Magnetic moments of NaFeP3O9 (P-6c2)

The starting structure is that of KCoP3O9 (P-6c2), with Co replaced by Fe, and K replaced by Na.

Method
VASP relaxed the atoms and the lattice in PBE+U, with PBE PAW potentials (O, Na_pv, P, Fe_pv), a 520 eV cutoff, Gaussian smearing of 0.05 eV, U = 5.3 eV on Fe d and 4×4×2 k-points along the computed cell's own vectors. r2SCAN was run once at that geometry, with no U, from the same starting spins. The spins are collinear and spin–orbit coupling is left out, so no moment has an orbital part. An atom's moment is the part within a sphere round it, so the atoms' moments needn't add up to the cell's. In a test, such moments on V to Ni lay typically 0.2 to 0.4 μB from measured ordered moments. In a test, a search of spin orders like the one below ended with antiparallel spins for three in four known antiferromagnets, and with parallel ones for seven in eight ferromagnets.

Computing times, on virtual CPUs of a shared server
Method | k-points | Work | Runs | Total CPU time
PBE+U (VASP) | 4×4×2 | 1 cell of 28 atoms, relaxed | 4 | 63 min
r2SCAN (VASP) | 4×4×2 | 1 cell of 28 atoms, fixed geometry | 1 | 35 min
A total includes any relaxation, mostly from another method's geometry, and further runs for band edges, spin states, other properties or references, whose cells and meshes can differ.

The PBE+U formation energy is against the pure elements, each relaxed by the same method but with no U on Fe. It includes the fitted corrections of Wang et al. (2021) that the Materials Project uses: −0.687 eV for each O and −2.256 eV for each Fe. In a test on known compounds, such values lay typically 0.05 eV per atom from measured enthalpies, and over 0.18 in one case of ten. It doesn't show whether the crystal is stable against other compounds.

Results
Property | Method and value
Net spin moment of the 28-atom cell | PBE+U gives 0.00 μB, r2SCAN gives 0.00 μB
Formation energy | PBE+U gives −2.538 eV/atom
Volume | PBE+U gives 13.17 Å³ per atom

In PBE+U the state given has antiparallel spins that cancel, and a gap at the computed k-points. Its spins started with sizes of 5 μB on Fe. The crystal was first relaxed from a start with parallel spins, and one other pattern of signs was then tried at that geometry. That lay 2 meV per atom of Fe below the first state, so it was relaxed in its turn and is the one given. The first had parallel spins, with a net moment of 8.00 μB for this cell. So small a difference leaves the true order open. The relaxation kept the symmetry of the atoms and their starting spins. Any distortions of under 0.02 Å were then averaged out.

Structure
The crystal is hexagonal (P-6c2). Its 28-atom cell in JSON:
{"lattice_angstrom": [[6.6, 0.0, 0.0], [-3.3, 5.7157, 0.0], [0.0, 0.0, 9.7729]], "species": ["O", "O", "O", "O", "O", "O", "O", "O", "O", "O", "O", "O", "O", "O", "O", "O", "O", "O", "Na", "Na", "P", "P", "P", "P", "P", "P", "Fe", "Fe"], "fractional": [[0.7957, 0.0298, 0.25], [0.9702, 0.7659, 0.25], [0.2341, 0.2043, 0.25], [0.7957, 0.7659, 0.75], [0.9702, 0.2043, 0.75], [0.2341, 0.0298, 0.75], [0.6027, 0.6475, 0.1175], [0.3525, 0.9552, 0.1175], [0.0448, 0.3973, 0.1175], [0.6027, 0.6475, 0.3825], [0.3525, 0.9552, 0.3825], [0.0448, 0.3973, 0.3825], [0.6027, 0.9552, 0.6175], [0.3525, 0.3973, 0.6175], [0.0448, 0.6475, 0.6175], [0.6027, 0.9552, 0.8825], [0.3525, 0.3973, 0.8825], [0.0448, 0.6475, 0.8825], [0.6667, 0.3333, 0.5], [0.6667, 0.3333, 0.0], [0.7228, 0.7581, 0.25], [0.2419, 0.9646, 0.25], [0.0354, 0.2772, 0.25], [0.7228, 0.9646, 0.75], [0.2419, 0.2772, 0.75], [0.0354, 0.7581, 0.75], [0.3333, 0.6667, 0.0], [0.3333, 0.6667, 0.5]]}

Spin moments in μB, in the same order of atoms:
PBE+U: 0.00 0.00 0.00 0.00 0.00 0.00 0.01 0.01 0.01 −0.01 −0.01 −0.01 −0.01 −0.01 −0.01 0.01 0.01 0.01 0.00 0.00 0.00 0.00 0.00 0.00 0.00 0.00 3.78 −3.78
r2SCAN: 0.00 0.00 0.00 0.00 0.00 0.00 0.02 0.02 0.02 −0.02 −0.02 −0.02 −0.02 −0.02 −0.02 0.02 0.02 0.02 0.00 0.00 0.00 0.00 0.00 0.00 0.00 0.00 3.70 −3.70